Relaxed structures: BaSrZn6In

The Ba and Sr atoms of BaSrZn6In were arranged in different patterns on the sites that they share. All patterns used one cell of 18 atoms with 4 of these sites, and the atoms and the lattice relaxed.

BaSrZn6In (P3m1), relaxed in r2SCAN:
{"group": "P3m1", "cell": {"a": 6.015, "c": 6.334}, "sites": [["Ba", "1a", 0, 0, 0.1438], ["In", "1c", "2/3", "1/3", 0.9894], ["Sr", "1b", "1/3", "2/3", 0.847], ["Zn", "3d", 0.0251, 0.5125, 0.3631], ["Zn", "3d", 0.3021, 0.151, 0.6435]]}

BaSrZn6In (P3m1), relaxed in PBEsol:
{"group": "P3m1", "cell": {"a": 5.939, "c": 6.259}, "sites": [["Ba", "1a", 0, 0, 0.8564], ["In", "1b", "1/3", "2/3", 0.0084], ["Sr", "1c", "2/3", "1/3", 0.1519], ["Zn", "3d", 0.1515, 0.3029, 0.355], ["Zn", "3d", 0.5125, 0.025, 0.6395]]}

BaSrZn6In (P-3m1), P-3m1 order with 100% unlike pairs, unstable to distortion according to a learned potential, relaxed in PBEsol:
{"group": "P-3m1", "cell": {"a": 5.955, "c": 12.445}, "sites": [["Ba", "2d", "1/3", "2/3", 0.8218], ["In", "2c", 0, 0, 0.2512], ["Sr", "2d", "1/3", "2/3", 0.3264], ["Zn", "6i", 0.181, 0.362, 0.0716], ["Zn", "6i", 0.1813, 0.3625, 0.5708]]}

BaSrZn6In (P-3m1), P-3m1 order with 0% unlike pairs, unstable to distortion according to a learned potential, relaxed in r2SCAN:
{"group": "P-3m1", "cell": {"a": 6.045, "c": 12.523}, "sites": [["Ba", "2d", "1/3", "2/3", 0.0746], ["In", "1a", 0, 0, 0], ["In", "1b", 0, 0, 0.5], ["Sr", "2d", "1/3", "2/3", 0.575], ["Zn", "6i", 0.1781, 0.3563, 0.813], ["Zn", "6i", 0.1849, 0.3698, 0.3277]]}

BaSrZn6In (P-3m1), P-3m1 order with 0% unlike pairs, unstable to distortion according to a learned potential, relaxed in PBEsol:
{"group": "P-3m1", "cell": {"a": 5.963, "c": 12.392}, "sites": [["Ba", "2d", "1/3", "2/3", 0.0741], ["In", "1a", 0, 0, 0], ["In", "1b", 0, 0, 0.5], ["Sr", "2d", "1/3", "2/3", 0.5746], ["Zn", "6i", 0.1786, 0.3571, 0.8149], ["Zn", "6i", 0.184, 0.3679, 0.3276]]}
